Crystal record: Eu2Pt6As3 (I41/amd)

The starting structure is that of Sm2Pt6P3 (I41/amd), with Sm replaced by Eu, and P replaced by As.

VASP relaxed the atoms and the lattice in PBE+U, with PBE PAW potentials (As, Eu, Pt), a 520 eV cutoff, Gaussian smearing of 0.1 eV, U = 6 eV on Eu f and 6×6×6 k-points along the computed cell's own vectors. The spins are collinear and spin–orbit coupling is left out, so no moment has an orbital part. An atom's moment is the part within a sphere round it, so the atoms' moments needn't add up to the cell's. In a test, a search of spin orders like the one below ended with antiparallel spins for three in four known antiferromagnets, and with parallel ones for seven in eight ferromagnets.

Computing times, on virtual CPUs of a shared Intel Xeon server
Method | k-points | Work | Runs | Total CPU time
PBE+U (VASP) | 6×6×6 | 1 cell of 22 atoms, relaxed | 4 | 81 h
A total includes any relaxation, mostly from another method's geometry, and further runs for band edges, spin states, other properties or references, whose cells and meshes can differ.

The PBE+U formation energy is against the pure elements, each relaxed by the same method, and has no fitted corrections. In a test on known compounds, such values lay typically 0.05 eV per atom from measured enthalpies, and over 0.18 in one case of ten. It doesn't show whether the crystal is stable against other compounds.

The crystal is tetragonal (I41/amd). Its 22-atom cell in extended XYZ format, in Å:
22
Lattice="0 -4.2248 0 -4.2248 0 0 2.1124 -2.1124 -24.3129" pbc="T T T"
As 0 -4.225 -8.441
As -2.112 -4.225 -12.156
As -2.112 -4.225 -20.597
As -2.112 -4.225 -3.716
As 0 0 0
As -2.112 -2.112 -15.872
Eu 0 -2.112 -21.878
Eu -2.112 -2.112 -9.721
Eu 0 -2.112 -2.435
Eu 0 -4.225 -14.591
Pt 0 -4.225 -5.096
Pt -2.112 -2.112 -5.045
Pt -2.112 -4.225 -17.253
Pt -2.112 -2.112 -19.217
Pt 0 -2.112 -17.201
Pt 0 -4.225 -10.889
Pt -2.112 -2.112 -13.424
Pt -2.112 -4.225 -7.06
Pt -2.112 -4.225 -1.268
Pt 0 -4.225 -19.268
Pt 0 -2.112 -7.112
Pt -2.112 -4.225 -23.045

Spin moments in μB, in the same order of atoms:
PBE+U: −0.01 −0.02 −0.01 −0.01 −0.02 −0.01 6.70 6.70 6.70 6.70 0.01 −0.01 0.01 0.01 −0.01 −0.04 −0.04 0.01 −0.04 −0.01 −0.01 −0.04

Property | Method and value
Net spin moment of the 22-atom cell | PBE+U gives 27.92 μB
Formation energy | PBE+U gives −0.686 eV/atom
Volume | PBE+U gives 19.73 Å³ per atom

In PBE+U the state given has parallel spins, and no gap or one of under 0.1 eV. Its spins started with sizes of 7 μB on Eu. The crystal was first relaxed from a start with parallel spins, and two other patterns of signs were then tried at that geometry. The first state is the one given. The nearest other had antiparallel spins that cancel, and lay within 1 meV per atom of Eu of it, above or below. So small a difference leaves the true order open. The relaxation kept the symmetry of the atoms and their starting spins. Any distortions of under 0.02 Å were then averaged out.